Relaxed structures: In4PAs2Sb

One point defect at a time was put into In4PAs2Sb: In vacancy (next to 3 As and 1 Sb); Sb-on-As antisite (site 1 of 2); As-on-Sb antisite. The perfect cell has 32 atoms. Its lattice was held, and the atoms relaxed.

A neutral In vacancy (next to 3 As and 1 Sb) in In4PAs2Sb (P3m1), 32-atom cell, relaxed in r2SCAN:
{"group": "P3m1", "cell": {"a": 8.701, "c": 14.351}, "sites": [["As", "1a", 0, 0, 0.3128], ["As", "1c", "2/3", "1/3", 0.0676], ["As", "3d", 0.0009, 0.5005, 0.3143], ["As", "3d", 0.1541, 0.3083, 0.065], ["In", "1a", 0, 0, 0.496], ["In", "1c", "2/3", "1/3", 0.2527], ["In", "1c", "2/3", "1/3", 0.7349], ["In", "3d", 0.0107, 0.5054, 0.0188], ["In", "3d", 0.1565, 0.3129, 0.7313], ["In", "3d", 0.167, 0.3339, 0.2479], ["In", "3d", 0.5003, 0.0006, 0.4992], ["P", "1c", "2/3", "1/3", 0.5563], ["P", "3d", 0.1659, 0.3318, 0.5538], ["Sb", "1a", 0, 0, 0.84], ["Sb", "3d", 0.0064, 0.5032, 0.8156]]}

A neutral In vacancy (next to 3 As and 1 Sb) in In4PAs2Sb (P3m1), 32-atom cell, relaxed in PBEsol:
{"group": "P3m1", "cell": {"a": 8.664, "c": 14.274}, "sites": [["As", "1a", 0, 0, 0.3124], ["As", "1c", "2/3", "1/3", 0.0667], ["As", "3d", 0.002, 0.501, 0.3136], ["As", "3d", 0.1499, 0.2998, 0.0618], ["In", "1a", 0, 0, 0.4962], ["In", "1c", "2/3", "1/3", 0.2522], ["In", "1c", "2/3", "1/3", 0.7351], ["In", "3d", 0.0133, 0.5066, 0.02], ["In", "3d", 0.1548, 0.3097, 0.7327], ["In", "3d", 0.1666, 0.3331, 0.2457], ["In", "3d", 0.5001, 0.0002, 0.4996], ["P", "1c", "2/3", "1/3", 0.556], ["P", "3d", 0.1656, 0.3312, 0.5544], ["Sb", "1a", 0, 0, 0.8465], ["Sb", "3d", 0.0072, 0.5036, 0.8164]]}

A neutral Sb-on-As antisite (site 1 of 2) in In4PAs2Sb (P3m1), 32-atom cell, relaxed in r2SCAN:
{"group": "P3m1", "cell": {"a": 8.701, "c": 14.351}, "sites": [["As", "1c", "2/3", "1/3", 0.0705], ["As", "3d", 0.0001, 0.5, 0.3161], ["As", "3d", 0.1679, 0.3357, 0.0675], ["In", "1a", 0, 0, 0.0105], ["In", "1a", 0, 0, 0.5105], ["In", "1c", "2/3", "1/3", 0.2553], ["In", "1c", "2/3", "1/3", 0.7303], ["In", "3d", 0.0015, 0.5007, 0.5014], ["In", "3d", 0.1674, 0.3347, 0.7353], ["In", "3d", 0.173, 0.346, 0.2516], ["In", "3d", 0.5008, 0.0016, 0.0082], ["P", "1c", "2/3", "1/3", 0.5524], ["P", "3d", 0.1677, 0.3354, 0.5576], ["Sb", "1a", 0, 0, 0.3165], ["Sb", "1a", 0, 0, 0.813], ["Sb", "3d", 0.5014, 0.0028, 0.812]]}

A neutral Sb-on-As antisite (site 1 of 2) in In4PAs2Sb (P3m1), 32-atom cell, relaxed in PBEsol:
{"group": "P3m1", "cell": {"a": 8.664, "c": 14.274}, "sites": [["As", "1c", "2/3", "1/3", 0.0708], ["As", "3d", 0.0001, 0.5, 0.3163], ["As", "3d", 0.1679, 0.3357, 0.0675], ["In", "1a", 0, 0, 0.0108], ["In", "1a", 0, 0, 0.5111], ["In", "1c", "2/3", "1/3", 0.2559], ["In", "1c", "2/3", "1/3", 0.7291], ["In", "3d", 0.0017, 0.5008, 0.5019], ["In", "3d", 0.1674, 0.3349, 0.7348], ["In", "3d", 0.173, 0.346, 0.2519], ["In", "3d", 0.5009, 0.0018, 0.0084], ["P", "1c", "2/3", "1/3", 0.5513], ["P", "3d", 0.1677, 0.3354, 0.557], ["Sb", "1a", 0, 0, 0.3167], ["Sb", "1a", 0, 0, 0.813], ["Sb", "3d", 0.5016, 0.0032, 0.812]]}

A neutral As-on-Sb antisite in In4PAs2Sb (P3m1), 32-atom cell, relaxed in r2SCAN:
{"group": "P3m1", "cell": {"a": 8.701, "c": 14.351}, "sites": [["As", "1a", 0, 0, 0.3157], ["As", "1a", 0, 0, 0.8093], ["As", "1c", "2/3", "1/3", 0.0719], ["As", "3d", 0.0019, 0.5009, 0.3161], ["As", "3d", 0.1651, 0.3301, 0.0672], ["In", "1a", 0, 0, 0.5008], ["In", "1a", 0, 0, 0.9984], ["In", "1c", "2/3", "1/3", 0.2574], ["In", "1c", "2/3", "1/3", 0.7325], ["In", "3d", 0.0016, 0.5008, 0.5023], ["In", "3d", 0.1607, 0.3215, 0.7374], ["In", "3d", 0.166, 0.332, 0.2534], ["In", "3d", 0.5005, 0.001, 0.0097], ["P", "1c", "2/3", "1/3", 0.5541], ["P", "3d", 0.1657, 0.3313, 0.5577], ["Sb", "3d", 0.5001, 0.0003, 0.8123]]}

A neutral As-on-Sb antisite in In4PAs2Sb (P3m1), 32-atom cell, relaxed in PBEsol:
{"group": "P3m1", "cell": {"a": 8.664, "c": 14.274}, "sites": [["As", "1a", 0, 0, 0.3159], ["As", "1a", 0, 0, 0.8092], ["As", "1c", "2/3", "1/3", 0.072], ["As", "3d", 0.002, 0.501, 0.3162], ["As", "3d", 0.165, 0.3299, 0.0671], ["In", "1a", 0, 0, 0.5013], ["In", "1a", 0, 0, 0.9981], ["In", "1c", "2/3", "1/3", 0.2577], ["In", "1c", "2/3", "1/3", 0.7323], ["In", "3d", 0.0017, 0.5008, 0.5027], ["In", "3d", 0.1608, 0.3216, 0.7372], ["In", "3d", 0.1659, 0.3319, 0.2534], ["In", "3d", 0.5005, 0.001, 0.0096], ["P", "1c", "2/3", "1/3", 0.5537], ["P", "3d", 0.1657, 0.3314, 0.5575], ["Sb", "3d", 0.5001, 0.0003, 0.8123]]}
